Relaxed structures: HgMg4Se2Te3

A uniaxial stress strained HgMg4Se2Te3 along [11-20]. Positive strain is tensile. Indices refer to the conventional cell of the ordered crystal (R3m). The atoms and the rest of the lattice relaxed, so that the only stress is the imposed one.

HgMg4Se2Te3 (R3m), relaxed in r2SCAN (VASP):
{"group": "R3m", "cell": {"a": 4.445, "c": 54.441}, "sites": [["Hg", "3a", 0, 0, 0.906], ["Mg", "3a", 0, 0, 0.0976], ["Mg", "3a", 0, 0, 0.3007], ["Mg", "3a", 0, 0, 0.5008], ["Mg", "3a", 0, 0, 0.6943], ["Se", "3a", 0, 0, 0.3481], ["Se", "3a", 0, 0, 0.9553], ["Te", "3a", 0, 0, 0.1491], ["Te", "3a", 0, 0, 0.5522], ["Te", "3a", 0, 0, 0.7458]]}

HgMg4Se2Te3 (R3m), -1.6% uniaxial strain along [11-20], relaxed in r2SCAN (VASP):
{"group": "Cm", "cell": {"a": 7.753, "b": 4.374, "c": 18.418, "beta": 98.66}, "sites": [["Hg", "2a", 0.0959, 0, 0.2815], ["Mg", "2a", 0.1992, 0.5, 0.0976], ["Mg", "2a", 0.3064, 0, 0.9167], ["Mg", "2a", 0.4038, 0.5, 0.7069], ["Mg", "2a", 0.4998, 0, 0.4973], ["Se", "2a", 0.043, 0, 0.1344], ["Se", "2a", 0.1512, 0.5, 0.9559], ["Te", "2a", 0.2538, 0, 0.763], ["Te", "2a", 0.3497, 0.5, 0.5532], ["Te", "2a", 0.4472, 0, 0.3436]]}

HgMg4Se2Te3 (R3m), -1.6% uniaxial strain along [11-20], relaxed in PBEsol (VASP):
{"group": "Cm", "cell": {"a": 7.735, "b": 4.362, "c": 18.324, "beta": 98.69}, "sites": [["Hg", "2a", 0.0955, 0, 0.2816], ["Mg", "2a", 0.1997, 0.5, 0.0985], ["Mg", "2a", 0.307, 0, 0.9175], ["Mg", "2a", 0.4038, 0.5, 0.7068], ["Mg", "2a", 0.4995, 0, 0.4963], ["Se", "2a", 0.0432, 0, 0.1349], ["Se", "2a", 0.1514, 0.5, 0.9561], ["Te", "2a", 0.254, 0, 0.7634], ["Te", "2a", 0.3495, 0.5, 0.5527], ["Te", "2a", 0.4464, 0, 0.3422]]}

HgMg4Se2Te3 (R3m), -0.8% uniaxial strain along [11-20], relaxed in r2SCAN (VASP):
{"group": "Cm", "cell": {"a": 7.726, "b": 4.409, "c": 18.373, "beta": 98.36}, "sites": [["Hg", "2a", 0.0949, 0, 0.2817], ["Mg", "2a", 0.1992, 0.5, 0.0977], ["Mg", "2a", 0.3061, 0, 0.9169], ["Mg", "2a", 0.4031, 0.5, 0.707], ["Mg", "2a", 0.4994, 0, 0.4974], ["Se", "2a", 0.0439, 0, 0.1343], ["Se", "2a", 0.1516, 0.5, 0.9557], ["Te", "2a", 0.254, 0, 0.7628], ["Te", "2a", 0.3503, 0.5, 0.553], ["Te", "2a", 0.4475, 0, 0.3434]]}

HgMg4Se2Te3 (R3m), -0.8% uniaxial strain along [11-20], relaxed in PBEsol (VASP):
{"group": "Cm", "cell": {"a": 7.708, "b": 4.398, "c": 18.277, "beta": 98.39}, "sites": [["Hg", "2a", 0.0948, 0, 0.2818], ["Mg", "2a", 0.1996, 0.5, 0.0986], ["Mg", "2a", 0.3065, 0, 0.9176], ["Mg", "2a", 0.4031, 0.5, 0.707], ["Mg", "2a", 0.4992, 0, 0.4964], ["Se", "2a", 0.044, 0, 0.1348], ["Se", "2a", 0.1517, 0.5, 0.956], ["Te", "2a", 0.2541, 0, 0.7632], ["Te", "2a", 0.3502, 0.5, 0.5526], ["Te", "2a", 0.4468, 0, 0.342]]}

HgMg4Se2Te3 (R3m), +0.8% uniaxial strain along [11-20], relaxed in r2SCAN (VASP):
{"group": "Cm", "cell": {"a": 7.67, "b": 4.48, "c": 18.281, "beta": 97.72}, "sites": [["Hg", "2a", 0.4069, 0.5, 0.7178], ["Mg", "2a", 0.0012, 0.5, 0.5023], ["Mg", "2a", 0.0984, 0, 0.2927], ["Mg", "2a", 0.1948, 0.5, 0.0829], ["Mg", "2a", 0.3006, 0, 0.9021], ["Se", "2a", 0.3479, 0, 0.0445], ["Se", "2a", 0.4544, 0.5, 0.8659], ["Te", "2a", 0.0519, 0.5, 0.6569], ["Te", "2a", 0.1485, 0, 0.4473], ["Te", "2a", 0.2456, 0.5, 0.2375]]}

HgMg4Se2Te3 (R3m), +0.8% uniaxial strain along [11-20], relaxed in PBEsol (VASP):
{"group": "Cm", "cell": {"a": 7.65, "b": 4.469, "c": 18.182, "beta": 97.74}, "sites": [["Hg", "2a", 0.4066, 0.5, 0.7178], ["Mg", "2a", 0.0015, 0.5, 0.5032], ["Mg", "2a", 0.0984, 0, 0.2927], ["Mg", "2a", 0.1946, 0.5, 0.0821], ["Mg", "2a", 0.3004, 0, 0.9011], ["Se", "2a", 0.3478, 0, 0.0443], ["Se", "2a", 0.4542, 0.5, 0.8655], ["Te", "2a", 0.0522, 0.5, 0.6583], ["Te", "2a", 0.1487, 0, 0.4478], ["Te", "2a", 0.2455, 0.5, 0.2371]]}

HgMg4Se2Te3 (R3m), +1.6% uniaxial strain along [11-20], relaxed in r2SCAN (VASP):
{"group": "Cm", "cell": {"a": 7.642, "b": 4.516, "c": 18.235, "beta": 97.39}, "sites": [["Hg", "2a", 0.4077, 0.5, 0.7176], ["Mg", "2a", 0.0015, 0.5, 0.5021], ["Mg", "2a", 0.0991, 0, 0.2926], ["Mg", "2a", 0.1952, 0.5, 0.0828], ["Mg", "2a", 0.3006, 0, 0.902], ["Se", "2a", 0.3476, 0, 0.0447], ["Se", "2a", 0.4535, 0.5, 0.8661], ["Te", "2a", 0.0515, 0.5, 0.657], ["Te", "2a", 0.1479, 0, 0.4475], ["Te", "2a", 0.2454, 0.5, 0.2377]]}

HgMg4Se2Te3 (R3m), +1.6% uniaxial strain along [11-20], relaxed in PBEsol (VASP):
{"group": "Cm", "cell": {"a": 7.62, "b": 4.504, "c": 18.132, "beta": 97.39}, "sites": [["Hg", "2a", 0.4072, 0.5, 0.7176], ["Mg", "2a", 0.0019, 0.5, 0.5031], ["Mg", "2a", 0.0992, 0, 0.2926], ["Mg", "2a", 0.1952, 0.5, 0.0819], ["Mg", "2a", 0.3004, 0, 0.901], ["Se", "2a", 0.3476, 0, 0.0445], ["Se", "2a", 0.4533, 0.5, 0.8657], ["Te", "2a", 0.0516, 0.5, 0.6584], ["Te", "2a", 0.1481, 0, 0.448], ["Te", "2a", 0.2454, 0.5, 0.2373]]}

HgMg4Se2Te3 (R3m), +1.6% uniaxial strain along [11-20], other dimensions held, relaxed in r2SCAN (VASP):
{"group": "Cm", "cell": {"a": 7.698, "b": 4.516, "c": 18.328, "beta": 98.05}, "sites": [["Hg", "2a", 0.4067, 0.5, 0.7173], ["Mg", "2a", 0.0018, 0.5, 0.5022], ["Mg", "2a", 0.0994, 0, 0.2927], ["Mg", "2a", 0.1956, 0.5, 0.0829], ["Mg", "2a", 0.3004, 0, 0.9019], ["Se", "2a", 0.348, 0, 0.0445], ["Se", "2a", 0.4535, 0.5, 0.8657], ["Te", "2a", 0.0508, 0.5, 0.6571], ["Te", "2a", 0.1481, 0, 0.4477], ["Te", "2a", 0.2457, 0.5, 0.2379]]}

HgMg4Se2Te3 (R3m), +1.6% uniaxial strain along [11-20], other dimensions held, relaxed in PBEsol (VASP):
{"group": "Cm", "cell": {"a": 7.679, "b": 4.504, "c": 18.23, "beta": 98.07}, "sites": [["Hg", "2a", 0.4065, 0.5, 0.7173], ["Mg", "2a", 0.002, 0.5, 0.5031], ["Mg", "2a", 0.0994, 0, 0.2927], ["Mg", "2a", 0.1955, 0.5, 0.0821], ["Mg", "2a", 0.3004, 0, 0.901], ["Se", "2a", 0.348, 0, 0.0444], ["Se", "2a", 0.4535, 0.5, 0.8653], ["Te", "2a", 0.0511, 0.5, 0.6585], ["Te", "2a", 0.1481, 0, 0.4481], ["Te", "2a", 0.2455, 0.5, 0.2375]]}
